Relaxed structures: W3VS5Se3

In W3VS5Se3, every V atom was replaced by Ti, Nb, Mo or Ta. Each began in the structure of W3VS5Se3, and the atoms and the lattice relaxed within its symmetry.

W3NbS5Se3 (P3m1), relaxed in rev-vdW-DF2 (VASP):
{"group": "P3m1", "cell": {"a": 3.252, "c": 25.192}, "sites": [["Nb", "1a", 0, 0, 0.3848], ["S", "1a", 0, 0, 0.5649], ["S", "1a", 0, 0, 0.6878], ["S", "1c", "2/3", "1/3", 0.447], ["S", "1c", "2/3", "1/3", 0.8082], ["S", "1c", "2/3", "1/3", 0.9312], ["Se", "1a", 0, 0, 0.0542], ["Se", "1a", 0, 0, 0.1897], ["Se", "1c", "2/3", "1/3", 0.3143], ["W", "1a", 0, 0, 0.8697], ["W", "1c", "2/3", "1/3", 0.1219], ["W", "1c", "2/3", "1/3", 0.6264]]}

W3MoS5Se3 (P3m1), relaxed in rev-vdW-DF2 (VASP):
{"group": "P3m1", "cell": {"a": 3.217, "c": 25.308}, "sites": [["Mo", "1a", 0, 0, 0.3839], ["S", "1a", 0, 0, 0.5645], ["S", "1a", 0, 0, 0.6879], ["S", "1c", "2/3", "1/3", 0.4447], ["S", "1c", "2/3", "1/3", 0.8082], ["S", "1c", "2/3", "1/3", 0.9316], ["Se", "1a", 0, 0, 0.0544], ["Se", "1a", 0, 0, 0.1903], ["Se", "1c", "2/3", "1/3", 0.316], ["W", "1a", 0, 0, 0.8699], ["W", "1c", "2/3", "1/3", 0.1224], ["W", "1c", "2/3", "1/3", 0.6262]]}

W3TaS5Se3 (P3m1), held on the lattice of W3VS5Se3, relaxed in rev-vdW-DF2 (VASP):
{"group": "P3m1", "cell": {"a": 3.217, "c": 25.107}, "sites": [["S", "1a", 0, 0, 0.5645], ["S", "1a", 0, 0, 0.6887], ["S", "1c", "2/3", "1/3", 0.4476], ["S", "1c", "2/3", "1/3", 0.8076], ["S", "1c", "2/3", "1/3", 0.9318], ["Se", "1a", 0, 0, 0.0533], ["Se", "1a", 0, 0, 0.1903], ["Se", "1c", "2/3", "1/3", 0.3136], ["Ta", "1a", 0, 0, 0.3846], ["W", "1a", 0, 0, 0.8697], ["W", "1c", "2/3", "1/3", 0.1218], ["W", "1c", "2/3", "1/3", 0.6266]]}
